Relaxed structures from a DFT study of interstitial B in MgO (Fm-3m)

They can include metastable forms and reference structures, such as a clean host or a free molecule. Learned potentials proposed many of the starting structures, and made any amorphous part.

A periodic cell (BMg39O39, net moment 1 μB), relaxed in DD-RSH-CAM:
79
Lattice="-6.306 4.204 6.306 -6.306 -6.306 4.204 6.306 4.204 6.306" pbc="T T T"
Mg -0.012 0.006 0.013
O -2.13 -2.153 2.128
Mg -2.211 -0.212 2.14
O -0.043 0.006 2.122
Mg -4.198 -4.23 4.181
O -4.216 -2.132 4.225
Mg -4.239 -0.032 4.23
Mg -0.032 -0.007 4.215
O 0.021 2.094 4.249
Mg 2.103 2.087 4.246
Mg -2.126 -2.141 4.255
O -2.128 -0.089 4.286
O -4.295 2.074 4.285
Mg -2.143 2.064 4.442
Mg -6.121 -4.201 6.341
O -4.175 -4.222 6.328
Mg -4.198 -2.086 6.323
O -2.117 -2.137 6.335
Mg -6.292 0.009 6.32
O -4.204 0.008 6.333
Mg -2.119 -0.047 6.344
O -0.011 -0.024 6.319
O -6.344 2.096 6.345
Mg -4.257 2.094 6.349
Mg 0.007 2.086 6.338
O 2.091 2.081 6.327
O -4.204 4.176 6.326
Mg -2.114 4.218 6.334
O -0.022 4.188 6.318
Mg 2.075 4.178 6.327
O 4.184 4.165 6.304
O -6.214 -2.011 6.355
O -2.116 2.088 6.37
Mg -2.119 -2.153 8.406
O -8.416 -2.079 8.448
Mg -6.315 -2.114 8.419
O -4.206 -2.122 8.433
Mg -8.423 0 8.436
O -6.328 0 8.429
Mg -4.252 -0.02 8.405
O -2.129 -0.035 8.384
Mg 0.014 -0.037 8.4
Mg 2.036 2.043 8.436
Mg -6.32 2.084 8.435
O -4.244 2.09 8.417
Mg -2.128 2.107 8.407
O -0.037 2.057 8.408
Mg -0.057 4.136 8.432
O 1.982 4.085 8.431
Mg -4.208 4.174 8.425
O -2.125 4.212 8.397
Mg -2.165 -0.066 10.328
O 0.113 -0.053 10.404
O -2.152 2.209 10.406
O -8.425 -0.008 10.525
Mg -6.338 -0.016 10.502
O -4.243 -0.024 10.503
O -6.323 2.083 10.53
Mg -4.206 2.087 10.522
Mg -0.044 2.052 10.536
O -4.234 4.2 10.525
Mg -2.121 4.209 10.489
O -0.029 4.196 10.529
O -2.121 6.283 10.527
Mg -0.041 6.288 10.556
O -1.563 0.528 12.01
Mg -4.421 -0.108 12.647
Mg -8.425 -0.02 12.624
O -6.364 -0.028 12.621
Mg -6.327 2.088 12.621
O -4.198 2.056 12.62
Mg -2.093 2.282 12.638
Mg -4.229 4.198 12.616
O -2.115 4.228 12.621
Mg -2.121 6.279 12.619
B -2.251 -0.143 12.83
O -6.326 2.067 14.705
Mg -4.212 2.061 14.718
O -4.195 4.173 14.689

A periodic cell (BMg39O39, charge -1, net moment 2 μB), relaxed in DD-RSH-CAM:
79
Lattice="-6.306 4.204 6.306 -6.306 -6.306 4.204 6.306 4.204 6.306" pbc="T T T"
O -2.127 -2.136 2.134
O 0.038 -0.058 2.118
Mg -2.164 -0.155 2.162
Mg -4.2 -4.235 4.185
O -4.219 -2.142 4.234
Mg -4.255 -0.047 4.236
Mg -0.034 -0.015 4.221
Mg 2.099 2.09 4.246
Mg -2.128 -2.139 4.254
O -2.136 -0.108 4.309
O -4.314 2.065 4.303
O 0.033 2.09 4.266
Mg -2.163 2.045 4.356
O -4.189 -4.23 6.328
Mg -4.202 -2.095 6.33
O -2.119 -2.145 6.342
Mg -6.301 0.005 6.325
O -4.194 0.013 6.339
Mg -2.124 -0.039 6.342
O -0.028 -0.012 6.324
O -6.347 2.084 6.341
Mg -4.247 2.086 6.338
O -2.114 2.087 6.339
Mg -0.006 2.092 6.33
O 2.089 2.082 6.334
O 4.19 4.138 6.274
Mg -6.312 4.193 6.312
O -4.191 4.165 6.318
Mg -2.112 4.207 6.319
O -0.021 4.188 6.32
Mg 2.081 4.184 6.343
Mg -6.168 -4.282 6.384
O -6.165 -1.959 6.405
Mg -2.116 -2.154 8.412
Mg -6.312 -2.111 8.413
O -4.195 -2.126 8.446
Mg -8.422 0.007 8.437
O -6.334 0.013 8.44
Mg -4.249 -0.022 8.405
O -2.126 -0.037 8.395
Mg 0.012 -0.035 8.398
Mg -6.313 2.082 8.432
O -4.238 2.078 8.399
Mg -2.129 2.103 8.397
O -0.045 2.057 8.408
Mg -0.047 4.136 8.444
O 1.99 4.091 8.444
Mg -4.198 4.162 8.421
O -2.121 4.221 8.381
O -8.419 -2.06 8.462
Mg 2.032 2.054 8.452
Mg -2.182 -0.084 10.371
O 0.145 -0.108 10.359
O -2.205 2.243 10.359
O -8.424 -0.004 10.53
Mg -6.33 -0.018 10.512
O -4.266 -0.018 10.473
O -6.327 2.083 10.532
Mg -4.214 2.096 10.516
O -4.241 4.216 10.525
Mg -2.129 4.205 10.494
O -0.042 4.189 10.535
O -2.124 6.273 10.521
Mg -0.113 1.984 10.619
Mg -0.042 6.278 10.552
O -1.431 0.663 11.937
Mg -8.424 -0.024 12.622
O -6.348 -0.026 12.625
Mg -6.331 2.093 12.621
O -4.266 2.139 12.619
Mg -4.242 4.208 12.618
O -2.125 4.217 12.627
Mg -2.124 6.28 12.63
Mg -4.362 -0.065 12.668
B -2.215 -0.11 12.719
Mg -2.178 2.236 12.681
O -6.328 2.054 14.696
Mg -4.221 2.065 14.724
O -4.187 4.185 14.689

A periodic cell (BMg39O39, charge -2, net moment 1 μB), relaxed in DD-RSH-CAM:
79
Lattice="-6.306 4.204 6.306 -6.306 -6.306 4.204 6.306 4.204 6.306" pbc="T T T"
O -2.125 -2.123 2.133
Mg -2.15 -0.109 2.117
O 0.078 -0.094 2.121
Mg -4.204 -4.234 4.195
O -4.222 -2.145 4.242
Mg -2.129 -2.121 4.246
Mg -4.257 -0.056 4.239
Mg -0.034 -0.006 4.212
Mg 2.091 2.09 4.24
O -2.135 -0.094 4.3
O -4.335 2.048 4.318
Mg -2.163 2.086 4.304
O 0.053 2.091 4.286
O 4.195 4.057 6.202
O -4.203 -4.23 6.326
Mg -4.2 -2.101 6.334
O -2.116 -2.143 6.34
Mg -6.306 -0.004 6.336
O -4.181 0.009 6.341
Mg -2.121 -0.029 6.336
O -0.038 -0.011 6.327
O -6.35 2.066 6.339
Mg -4.243 2.076 6.334
O -2.114 2.089 6.324
Mg -0.01 2.087 6.331
O 2.086 2.073 6.342
Mg -6.309 4.165 6.314
O -4.186 4.153 6.316
Mg -2.111 4.217 6.327
O -0.013 4.186 6.33
Mg -6.222 -4.287 6.359
Mg 2.086 4.173 6.351
O -6.128 -1.94 6.461
Mg -2.113 -2.168 8.399
Mg -6.307 -2.109 8.431
O -2.123 -0.053 8.408
Mg -4.239 -0.025 8.412
Mg 0.002 -0.043 8.406
O -0.05 2.048 8.407
Mg -6.304 2.079 8.436
O -4.24 2.068 8.379
Mg -2.134 2.09 8.38
Mg -4.196 4.159 8.419
O -2.12 4.241 8.357
O -4.186 -2.131 8.454
O -8.418 -1.982 8.534
Mg -8.422 0.03 8.454
O -6.331 0.026 8.453
Mg 2.026 2.058 8.466
Mg -0.05 4.133 8.452
O 1.973 4.083 8.457
O -2.255 2.31 10.278
Mg -2.176 -0.183 10.428
O 0.164 -0.166 10.353
O -8.422 0.022 10.546
Mg -6.32 -0.014 10.523
O -4.277 -0.025 10.46
O -6.328 2.087 10.538
Mg -4.199 2.094 10.515
O -4.252 4.23 10.527
Mg -2.138 4.207 10.498
O -0.049 4.179 10.543
O -2.126 6.253 10.499
Mg -0.042 6.265 10.544
Mg -0.203 1.962 10.66
O -1.399 0.82 11.815
Mg -8.425 -0.022 12.615
O -6.333 -0.027 12.625
Mg -6.323 2.09 12.622
O -4.291 2.171 12.623
Mg -4.245 4.208 12.619
O -2.13 4.202 12.641
Mg -2.127 6.26 12.624
Mg -4.303 -0.061 12.679
B -2.157 -0.054 12.661
Mg -2.211 2.182 12.794
O -6.324 2.038 14.688
Mg -4.227 2.063 14.734
O -4.193 4.195 14.695

A periodic cell (BMg39O39, charge -3), relaxed in DD-RSH-CAM:
79
Lattice="-6.306 4.204 6.306 -6.306 -6.306 4.204 6.306 4.204 6.306" pbc="T T T"
O -2.143 -2.114 2.086
O -0.126 -0.136 2.111
Mg -2.121 -0.004 2.103
O -4.244 -1.987 4.083
Mg -6.301 -6.276 4.221
Mg -4.222 -4.195 4.153
Mg -2.137 -2.115 4.199
Mg -4.227 0.01 4.172
O -2.129 -0.005 4.184
Mg -0.012 -0.005 4.204
O -4.213 2.067 4.172
Mg -2.124 2.101 4.209
O -0.128 2.105 4.33
Mg 1.987 2.211 4.251
O -4.199 4.06 6.186
Mg -6.36 -4.189 6.292
B -4.233 -4.18 6.279
Mg -4.222 -2.051 6.283
O -6.431 -1.979 6.258
O -1.974 -1.986 6.299
Mg -6.359 0.031 6.259
O -4.214 -0.002 6.282
Mg -2.091 0.008 6.291
O -2.138 2.042 6.275
Mg -4.207 2.065 6.293
Mg -0.038 2.113 6.327
O 2.086 2.133 6.314
O -0.021 0.023 6.356
O -6.263 2.087 6.352
O -1.891 3.976 8.22
Mg -4.296 4.162 8.309
O -8.414 -2.102 8.384
Mg -6.298 -2.105 8.362
Mg -2.095 -2.088 8.413
Mg -8.401 -0.005 8.38
O -6.296 0.009 8.366
Mg -4.214 0.023 8.399
O -2.134 0.02 8.395
Mg -0.018 0.007 8.4
Mg -6.331 2.075 8.415
O -4.219 2.089 8.406
Mg -2.099 2.08 8.39
O 0.037 2.067 8.383
Mg 2.086 2.111 8.383
Mg 0.008 4.197 8.38
O 2.091 4.238 8.375
O -4.195 -1.971 8.524
O -3.334 5.471 9.268
O -8.285 -0.011 10.377
O -0.115 0.045 10.409
Mg -2.242 4.364 10.374
Mg -8.406 -2.11 10.492
O -6.264 -2.088 10.467
Mg -4.201 -2.064 10.516
Mg -6.292 -0.007 10.472
O -4.214 0.042 10.53
Mg -2.125 0.025 10.498
O -6.343 2.057 10.503
Mg -4.23 2.094 10.525
O -2.143 2.115 10.49
Mg -0.038 2.137 10.488
O -0.014 4.242 10.477
Mg 0.015 6.34 10.529
O -2.114 -2.036 10.564
O -4.383 3.992 10.738
O -1.876 6.499 10.755
Mg -8.363 0.113 12.48
O -6.299 0.016 12.594
Mg -4.213 0.01 12.612
O -2.12 0.015 12.616
Mg -6.282 2.137 12.61
Mg -2.135 2.153 12.575
Mg -4.229 4.21 12.639
O -2.144 4.243 12.618
Mg -2.088 6.344 12.643
O -4.208 2.056 12.667
Mg -4.2 2.086 14.708
O -6.258 2.151 14.719
O -4.198 4.202 14.708

A periodic cell (BMg39O39, charge +1), relaxed in HSE06:
79
Lattice="-6.306 4.204 6.306 -6.306 -6.306 4.204 6.306 4.204 6.306" pbc="T T T"
O -2.095 -2.18 2.125
O -0.019 0.016 2.12
Mg -2.131 -0.263 2.156
Mg -4.166 -4.225 4.175
O -4.18 -2.121 4.212
Mg -4.206 -0.021 4.224
Mg 0.005 -0.01 4.213
O -0.018 2.092 4.192
Mg 2.132 2.098 4.24
Mg -2.093 -2.149 4.25
O -2.094 -0.05 4.255
O -4.24 2.086 4.26
Mg -2.129 2.058 4.466
Mg -6.053 -4.207 6.311
O -4.13 -4.216 6.322
Mg -4.165 -2.077 6.316
O -2.089 -2.12 6.322
O -6.209 -2.032 6.328
Mg -6.263 0.017 6.314
O -4.178 0.013 6.322
Mg -2.09 -0.037 6.337
O 0.017 -0.01 6.309
O -6.31 2.106 6.342
Mg 0.029 2.097 6.333
O 2.112 2.096 6.32
Mg -6.29 4.209 6.32
O -4.182 4.185 6.324
Mg -2.09 4.213 6.333
O 0.005 4.192 6.313
Mg 2.11 4.196 6.33
Mg -4.226 2.099 6.352
O -2.09 2.096 6.382
O 4.214 4.218 6.356
O -8.397 -2.149 8.389
Mg -6.289 -2.115 8.407
O -4.181 -2.113 8.432
Mg -2.091 -2.138 8.402
Mg -8.393 -0.012 8.426
O -6.294 -0.012 8.425
Mg -4.213 -0.017 8.403
O -2.093 -0.024 8.366
Mg 0.046 -0.024 8.391
Mg -6.282 2.074 8.433
O -4.207 2.086 8.428
Mg -2.093 2.116 8.41
O 0.007 2.075 8.412
Mg 2.079 2.054 8.425
O 2.064 4.147 8.426
Mg -4.173 4.173 8.425
O -2.096 4.205 8.407
Mg -0.025 4.154 8.423
Mg -2.081 -0.007 10.289
O 0.095 -0.026 10.439
O -2.104 2.168 10.447
O -8.396 -0.023 10.508
Mg -6.314 -0.018 10.501
O -6.295 2.082 10.525
Mg -4.186 2.09 10.524
Mg 0.019 2.092 10.521
O -4.203 4.206 10.521
Mg -2.091 4.221 10.486
O 0.006 4.206 10.52
O -2.096 6.303 10.535
O -4.17 -0.016 10.555
Mg -0.024 6.298 10.561
O -1.566 0.5 12.113
Mg -8.402 -0.013 12.623
O -6.369 -0.016 12.622
Mg -6.313 2.106 12.618
O -4.17 2.054 12.62
Mg -2.08 2.326 12.607
Mg -4.209 4.211 12.61
O -2.09 4.251 12.615
Mg -2.093 6.291 12.618
Mg -4.455 -0.054 12.664
B -2.282 -0.186 12.795
O -6.303 2.081 14.713
Mg -4.196 2.073 14.721
O -4.171 4.172 14.691

A periodic cell (BMg39O39, charge +1), relaxed in DD-RSH-CAM:
79
Lattice="-6.306 4.204 6.306 -6.306 -6.306 4.204 6.306 4.204 6.306" pbc="T T T"
O -2.096 -2.178 2.125
O -0.02 0.016 2.121
Mg -2.132 -0.27 2.159
Mg -4.167 -4.225 4.173
O -4.18 -2.121 4.211
Mg -4.207 -0.02 4.224
Mg 0.004 -0.01 4.213
O -0.019 2.092 4.193
Mg 2.133 2.097 4.242
Mg -2.094 -2.149 4.254
O -2.095 -0.051 4.259
O -4.241 2.086 4.262
Mg -2.131 2.057 4.474
Mg -6.049 -4.204 6.309
O -4.132 -4.217 6.323
Mg -4.167 -2.076 6.317
O -2.092 -2.121 6.324
O -6.207 -2.029 6.326
Mg -6.259 0.015 6.314
O -4.177 0.013 6.324
Mg -2.089 -0.039 6.341
O 0.018 -0.011 6.31
O -6.311 2.104 6.343
Mg 0.03 2.098 6.335
O 2.111 2.095 6.319
Mg -6.292 4.21 6.321
O -4.183 4.185 6.325
Mg -2.091 4.215 6.335
O 0.003 4.193 6.312
Mg 2.11 4.197 6.33
Mg -4.23 2.1 6.354
O -2.09 2.096 6.382
O 4.214 4.218 6.358
O -8.397 -2.148 8.388
Mg -6.29 -2.117 8.407
O -4.18 -2.114 8.433
Mg -2.091 -2.139 8.402
Mg -8.396 -0.008 8.428
O -6.294 -0.013 8.427
Mg -4.215 -0.019 8.403
O -2.094 -0.024 8.368
Mg 0.048 -0.025 8.391
Mg -6.281 2.071 8.434
O -4.209 2.087 8.427
Mg -2.093 2.118 8.407
O 0.008 2.077 8.41
Mg 2.077 2.056 8.425
O 2.064 4.146 8.426
Mg -4.172 4.173 8.425
O -2.095 4.206 8.406
Mg -0.024 4.153 8.421
Mg -2.077 -0.005 10.284
O 0.098 -0.025 10.436
O -2.101 2.17 10.442
O -8.398 -0.022 10.508
Mg -6.316 -0.019 10.499
O -6.296 2.081 10.526
Mg -4.186 2.089 10.525
Mg 0.023 2.094 10.518
O -4.203 4.206 10.522
Mg -2.091 4.219 10.484
O 0.006 4.207 10.518
O -2.095 6.302 10.536
O -4.169 -0.016 10.555
Mg -0.024 6.298 10.564
O -1.565 0.501 12.111
Mg -8.402 -0.014 12.623
O -6.369 -0.016 12.622
Mg -6.316 2.106 12.618
O -4.17 2.053 12.619
Mg -2.078 2.329 12.604
Mg -4.209 4.212 12.61
O -2.089 4.248 12.615
Mg -2.093 6.286 12.617
Mg -4.463 -0.056 12.665
B -2.274 -0.177 12.787
O -6.303 2.08 14.713
Mg -4.194 2.072 14.72
O -4.172 4.174 14.69
